Relaxed structures: NbN

Shear strain was applied to NbN between [11-20] and [1-100]. The strain is the decrease of the right angle between them, in hundredths of a radian. Only the atoms relaxed in the strained cells.

NbN (P-6m2), relaxed in OFR2 (VASP):
{"group": "P-6m2", "cell": {"a": 2.944, "c": 2.868}, "sites": [["N", "1b", 0, 0, 0.5], ["Nb", "1e", "2/3", "1/3", 0]]}

NbN (P-6m2), +1.5% shear strain between [11-20] and [1-100], relaxed in PBEsol (our DFT code):
{"group": "Pm", "cell": {"a": 2.916, "b": 2.857, "c": 2.935, "beta": 119.35}, "sites": [["N", "1b", 0.3334, 0.5, 0.666], ["Nb", "1a", 0.9999, 0, 0.0007]]}

NbN (P-6m2), +1.5% shear strain between [11-20] and [1-100], relaxed in HSE06 (our DFT code):
{"group": "Pm", "cell": {"a": 2.915, "b": 2.859, "c": 2.934, "beta": 119.35}, "sites": [["N", "1b", 0.3333, 0.5, 0.6664], ["Nb", "1a", 0, 0, 0.0003]]}

NbN (P-6m2), +3% shear strain between [11-20] and [1-100], relaxed in PBEsol (our DFT code):
{"group": "Pm", "cell": {"a": 2.897, "b": 2.857, "c": 2.935, "beta": 118.71}, "sites": [["N", "1b", 0.3335, 0.5, 0.6654], ["Nb", "1a", 0.9998, 0, 0.0013]]}

NbN (P-6m2), +3% shear strain between [11-20] and [1-100], relaxed in HSE06 (our DFT code):
{"group": "Pm", "cell": {"a": 2.896, "b": 2.859, "c": 2.935, "beta": 118.71}, "sites": [["N", "1b", 0.3334, 0.5, 0.666], ["Nb", "1a", 0.9999, 0, 0.0007]]}

NbN (P-6m2), +4.5% shear strain between [11-20] and [1-100], relaxed in PBEsol (our DFT code):
{"group": "Pm", "cell": {"a": 2.878, "b": 2.857, "c": 2.936, "beta": 118.05}, "sites": [["N", "1b", 0.3337, 0.5, 0.6649], ["Nb", "1a", 0.9997, 0, 0.0018]]}

NbN (P-6m2), +4.5% shear strain between [11-20] and [1-100], relaxed in AM05 (VASP):
{"group": "Pm", "cell": {"a": 2.872, "b": 2.851, "c": 2.93, "beta": 118.05}, "sites": [["N", "1b", 0.3337, 0.5, 0.6648], ["Nb", "1a", 0.9997, 0, 0.0018]]}

NbN (P-6m2), +4.5% shear strain between [11-20] and [1-100], relaxed in OFR2 (VASP):
{"group": "Pm", "cell": {"a": 2.887, "b": 2.868, "c": 2.945, "beta": 118.05}, "sites": [["N", "1b", 0.3337, 0.5, 0.6651], ["Nb", "1a", 0.9996, 0, 0.0015]]}

NbN (P-6m2), +4.5% shear strain between [11-20] and [1-100], relaxed in HSE06 (our DFT code):
{"group": "Pm", "cell": {"a": 2.877, "b": 2.859, "c": 2.935, "beta": 118.05}, "sites": [["N", "1b", 0.3336, 0.5, 0.6657], ["Nb", "1a", 0.9998, 0, 0.001]]}
